Computed properties of Fe3CoNi4B4 (Amm2)

This crystal was derived from FeNiB (Fmmm) by replacing 25% of the Fe by Co in an ordered pattern.

r2SCAN: meta-GGA DFT (VASP), gave the structure
PBEsol: plane-wave DFT (VASP), relaxed for itself
PET-OMat-S: machine-learned potential, relaxed for itself

Computing times, on virtual CPUs of a shared Intel Xeon server
Method | k-points | One run
r2SCAN (VASP) | 7×6×6 | 5.3 min on 16 CPUs
PBEsol (VASP) | 7×6×6 | 3.5 min on 8 CPUs
LAK (VASP) | 7×6×6 | 8.3 min on 12 CPUs
PET-OMat-S | n/a | under 1 s on 1 CPU
One run is the wall time to compute the 12-atom cell from scratch, at fixed geometry with those k-points, plus any analysis of its bands, orbitals and charges, which differs between methods.

r2SCAN tends to overstate a metal's moments. The density of states is a broadened average over interpolated bands, and can be 20% or more from the value at the Fermi level itself. The spins were started parallel, and another order may lie lower.

{"space_group": "Amm2 (No. 38)", "abc_angstrom": [4.166, 7.249, 7.011], "angles": [90, 90, 90], "sites": [["B", "8f", 0.259, 0.2496, 0.2488], ["Co", "2b", 0.5, 0, 0.1693], ["Fe", "2a", 0, 0, 0.6681], ["Fe", "2b", 0.5, 0, 0.8373], ["Fe", "2a", 0, 0, 0.3307], ["Ni", "4e", 0.5, 0.1671, 0.4996], ["Ni", "4d", 0, 0.1688, 0.0001]]}

Property | r2SCAN | PBEsol | PET-OMat-S
Formation energy (eV/atom) | −0.223 | −0.315 | −0.261
Spin moment per atom (μB) | 0.77 | 0.48 | n/a
Volume per atom (Å³) | 8.82 | 8.53 | 8.77
Bulk modulus (GPa) | n/a | n/a | 234
Density of states within 0.4 eV of E_F (states/eV per atom) | 0.58 | 0.89 | n/a

It has no band gap in r2SCAN, and the states at the Fermi level are mainly Ni d and Fe d.

At 0 K, PET-OMat-S finds no imaginary vibration at the zone centre. Its r2SCAN energy of mixing from FeNiB and CoNiB in the Fmmm structure is −10 meV/atom.